Relaxed structures: SrIn2As2

In SrIn2As2, one As atom in 12 was replaced by Si, P or Pb. All runs used one cell of 30 atoms, in which the atoms and the lattice relaxed.

Si substituting for As in SrIn2As2 (P63/mmc), 1 in 12, spin-polarized, relaxed in r2SCAN (VASP):
{"group": "P31m", "cell": {"a": 7.391, "c": 18.085}, "sites": [["As", "1a", 0, 0, 0.8897], ["As", "2b", "1/3", "2/3", 0.6115], ["As", "2b", "1/3", "2/3", 0.8902], ["As", "3c", 0, 0.6665, 0.109], ["As", "3c", 0, 0.6667, 0.3916], ["In", "1a", 0, 0, 0.1733], ["In", "1a", 0, 0, 0.3282], ["In", "2b", "1/3", "2/3", 0.1732], ["In", "2b", "1/3", "2/3", 0.3281], ["In", "3c", 0, 0.6656, 0.8248], ["In", "3c", 0, 0.6757, 0.6696], ["Si", "1a", 0, 0, 0.6116], ["Sr", "3c", 0, 0.3331, 0.9987], ["Sr", "3c", 0, 0.3341, 0.5033]]}

Si substituting for As in SrIn2As2 (P63/mmc), 1 in 12, spin-polarized, relaxed in PBEsol (VASP):
{"group": "P31m", "cell": {"a": 7.345, "c": 17.882}, "sites": [["As", "1a", 0, 0, 0.1096], ["As", "2b", "1/3", "2/3", 0.109], ["As", "2b", "1/3", "2/3", 0.389], ["As", "3c", 0, 0.3332, 0.6075], ["As", "3c", 0, 0.3336, 0.8917], ["In", "1a", 0, 0, 0.6715], ["In", "1a", 0, 0, 0.8269], ["In", "2b", "1/3", "2/3", 0.6714], ["In", "2b", "1/3", "2/3", 0.827], ["In", "3c", 0, 0.3235, 0.3307], ["In", "3c", 0, 0.3345, 0.1751], ["Si", "1a", 0, 0, 0.3904], ["Sr", "3c", 0, 0.6658, 0.4965], ["Sr", "3c", 0, 0.6669, 0.0014]]}

P substituting for As in SrIn2As2 (P63/mmc), 1 in 12, relaxed in r2SCAN (VASP):
{"group": "P31m", "cell": {"a": 7.344, "c": 18.211}, "sites": [["As", "1a", 0, 0, 0.1082], ["As", "2b", "1/3", "2/3", 0.1104], ["As", "2b", "1/3", "2/3", 0.3904], ["As", "3c", 0, 0.3333, 0.891], ["As", "3c", 0, 0.3337, 0.6083], ["In", "1a", 0, 0, 0.673], ["In", "1a", 0, 0, 0.8263], ["In", "2b", "1/3", "2/3", 0.6729], ["In", "2b", "1/3", "2/3", 0.8262], ["In", "3c", 0, 0.3245, 0.3276], ["In", "3c", 0, 0.3314, 0.1743], ["P", "1a", 0, 0, 0.3916], ["Sr", "3c", 0, 0.6661, 0.0002], ["Sr", "3c", 0, 0.669, 0.4988]]}

P substituting for As in SrIn2As2 (P63/mmc), 1 in 12, relaxed in PBEsol (VASP):
{"group": "P31m", "cell": {"a": 7.325, "c": 17.95}, "sites": [["As", "1a", 0, 0, 0.8924], ["As", "2b", "1/3", "2/3", 0.6091], ["As", "2b", "1/3", "2/3", 0.8901], ["As", "3c", 0, 0.3332, 0.1083], ["As", "3c", 0, 0.3338, 0.3925], ["In", "1a", 0, 0, 0.1731], ["In", "1a", 0, 0, 0.3279], ["In", "2b", "1/3", "2/3", 0.1731], ["In", "2b", "1/3", "2/3", 0.3278], ["In", "3c", 0, 0.324, 0.6716], ["In", "3c", 0, 0.3314, 0.8262], ["P", "1a", 0, 0, 0.6075], ["Sr", "3c", 0, 0.666, 0.9997], ["Sr", "3c", 0, 0.6692, 0.5013]]}

Pb substituting for As in SrIn2As2 (P63/mmc), 1 in 12, spin-polarized, relaxed in r2SCAN (VASP):
{"group": "P31m", "cell": {"a": 7.453, "c": 18.145}, "sites": [["As", "1a", 0, 0, 0.1115], ["As", "2b", "1/3", "2/3", 0.1065], ["As", "2b", "1/3", "2/3", 0.3916], ["As", "3c", 0, 0.3316, 0.6102], ["As", "3c", 0, 0.3339, 0.8909], ["In", "1a", 0, 0, 0.6734], ["In", "1a", 0, 0, 0.8276], ["In", "2b", "1/3", "2/3", 0.6731], ["In", "2b", "1/3", "2/3", 0.8276], ["In", "3c", 0, 0.3381, 0.1726], ["In", "3c", 0, 0.3538, 0.3272], ["Pb", "1a", 0, 0, 0.385], ["Sr", "3c", 0, 0.6578, 0.5004], ["Sr", "3c", 0, 0.6682, 0.0004]]}

Pb substituting for As in SrIn2As2 (P63/mmc), 1 in 12, spin-polarized, relaxed in PBEsol (VASP):
{"group": "P31m", "cell": {"a": 7.429, "c": 17.911}, "sites": [["As", "1a", 0, 0, 0.1107], ["As", "2b", "1/3", "2/3", 0.1061], ["As", "2b", "1/3", "2/3", 0.3923], ["As", "3c", 0, 0.3309, 0.6095], ["As", "3c", 0, 0.3343, 0.8915], ["In", "1a", 0, 0, 0.6733], ["In", "1a", 0, 0, 0.8286], ["In", "2b", "1/3", "2/3", 0.6723], ["In", "2b", "1/3", "2/3", 0.828], ["In", "3c", 0, 0.3373, 0.1719], ["In", "3c", 0, 0.3543, 0.3276], ["Pb", "1a", 0, 0, 0.3857], ["Sr", "3c", 0, 0.6569, 0.5008], ["Sr", "3c", 0, 0.668, 0.0002]]}
